Relaxed structures: Ba2Mg3Al

In Ba2Mg3Al, one Al atom in 4 was replaced by Sn or Pb. All runs used one cell of 24 atoms, in which the atoms and the lattice relaxed.

Ba2Mg3Al (R-3m), relaxed in SG4 (VASP):
{"group": "R-3m", "cell": {"a": 6.347, "c": 15.621}, "sites": [["Al", "3a", 0, 0, 0], ["Ba", "6c", 0, 0, 0.3715], ["Mg", "9d", 0, 0.5, 0.5]]}

Sn substituting for Al in Ba2Mg3Al (R-3m), 1 in 4, relaxed in r2SCAN (VASP):
{"group": "R-3m", "cell": {"a": 12.821, "c": 15.991}, "sites": [["Al", "9e", 0, 0.5, 0], ["Ba", "6c", 0, 0, 0.3726], ["Ba", "18h", 0.0026, 0.5013, 0.6294], ["Mg", "18g", 0, 0.2509, 0.5], ["Mg", "18h", 0.0837, 0.1675, 0.1704], ["Sn", "3a", 0, 0, 0]]}

Sn substituting for Al in Ba2Mg3Al (R-3m), 1 in 4, relaxed in PBEsol (VASP):
{"group": "R-3m", "cell": {"a": 12.65, "c": 15.744}, "sites": [["Al", "9e", 0, 0.5, 0], ["Ba", "6c", 0, 0, 0.3724], ["Ba", "18h", 0.0023, 0.5011, 0.6301], ["Mg", "18g", 0, 0.2509, 0.5], ["Mg", "18h", 0.0836, 0.1671, 0.1702], ["Sn", "3a", 0, 0, 0]]}

Sn substituting for Al in Ba2Mg3Al (R-3m), 1 in 4, relaxed in SG4 (VASP):
{"group": "R-3m", "cell": {"a": 12.659, "c": 15.776}, "sites": [["Al", "9e", 0, 0.5, 0], ["Ba", "6c", 0, 0, 0.3724], ["Ba", "18h", 0.0025, 0.5013, 0.6302], ["Mg", "18g", 0, 0.2509, 0.5], ["Mg", "18h", 0.0836, 0.1672, 0.1703], ["Sn", "3a", 0, 0, 0]]}

Pb substituting for Al in Ba2Mg3Al (R-3m), 1 in 4, relaxed in r2SCAN (VASP):
{"group": "R-3m", "cell": {"a": 12.84, "c": 16.042}, "sites": [["Al", "9e", 0, 0.5, 0], ["Ba", "6c", 0, 0, 0.3731], ["Ba", "18h", 0.0019, 0.501, 0.6296], ["Mg", "18g", 0, 0.2508, 0.5], ["Mg", "18h", 0.0845, 0.169, 0.1724], ["Pb", "3a", 0, 0, 0]]}

Pb substituting for Al in Ba2Mg3Al (R-3m), 1 in 4, relaxed in PBEsol (VASP):
{"group": "R-3m", "cell": {"a": 12.671, "c": 15.792}, "sites": [["Al", "9e", 0, 0.5, 0], ["Ba", "6c", 0, 0, 0.3729], ["Ba", "18h", 0.001, 0.5005, 0.6302], ["Mg", "18g", 0, 0.2509, 0.5], ["Mg", "18h", 0.0841, 0.1682, 0.1719], ["Pb", "3a", 0, 0, 0]]}

Pb substituting for Al in Ba2Mg3Al (R-3m), 1 in 4, relaxed in SG4 (VASP):
{"group": "R-3m", "cell": {"a": 12.687, "c": 15.817}, "sites": [["Al", "9e", 0, 0.5, 0], ["Ba", "6c", 0, 0, 0.373], ["Ba", "18h", 0.001, 0.5005, 0.6301], ["Mg", "18g", 0, 0.2508, 0.5], ["Mg", "18h", 0.0842, 0.1684, 0.172], ["Pb", "3a", 0, 0, 0]]}
